Computed properties of Ag6NbSbSe6Te2 (R3m)

Ag6NbSbSe6Te2 was modelled from Cu3NbSe3Te (R3m) by replacing Cu by Ag, then replacing 50% of the Nb by Sb in an ordered pattern.

How was it computed?
We optimised the atoms and lattice with plane-wave HSE06 in VASP, keeping the symmetry. For comparison we relaxed it with r2SCAN (VASP) and the machine-learned potential MACE-MPA-0.

Computing times, on virtual CPUs of a shared Intel Xeon server
Method | k-points | One run
HSE06 (VASP) | 2×2×2 | 6.8 min on 16 CPUs
r2SCAN (VASP) | 4×4×4 | 3.6 min on 6 CPUs
SCAN (VASP) | 4×4×4 | 9.2 min on 2 CPUs
N12-SX (VASP) | 2×2×2 | 6 min on 12 CPUs
MACE-MPA-0 | n/a | under 1 s on 1 CPU
One run is the wall time to compute the 16-atom cell from scratch, at fixed geometry with those k-points, plus any analysis of its bands, orbitals and charges, which differs between methods. Semilocal runs correct the energies, forces and stresses of HSE06 (VASP) for a coarse k-mesh, and a single run's time leaves them out.

Spin-orbit coupling is left out of the properties listed below, though the crystal holds Sb and Te. The HSE06 k-mesh is coarse, which can put its gap about 0.05 eV off.

Where are the atoms?
The crystal is trigonal, R3m (No. 160, hexagonal axes), with a = 9.380 Å, c = 21.812 Å. Its sites are Ag 9b (0.1741, 0.3481, 0.1701), 9b (0.0179, 0.5089, 0.3316); Se 9b (0.1432, 0.2865, 0.0447), 9b (0.0487, 0.5243, 0.2123); Sb 3a (0, 0, 0.0841); Nb 3a (0, 0, 0.5834); Te 3a (0, 0, 0.2075), 3a (0, 0, 0.7081).

What is known of its stability?
At 0 K, MACE-MPA-0 finds a vibration that is very soft or unstable.

What does the calculation predict?
Property | HSE06 | r2SCAN | MACE-MPA-0
Band gap (eV) | 1.55 | 0.68 | n/a
Formation energy (eV/atom) | −0.304 | −0.226 | −0.205
Volume per atom (Å³) | 34.63 | 33.32 | 33.90
Harmonic-mean electron mass (m_e) | n/a | 0.744 | n/a

In HSE06 the gap is direct in this ordered cell; the valence edge is mainly Se p, Te p and Ag d; the conduction edge is mainly Se p and Sb s. PBEsol in the program VASP disagrees on the band gap, giving 0.18 eV. TASK in the program GPAW has no result, as it didn't converge within the allowed steps.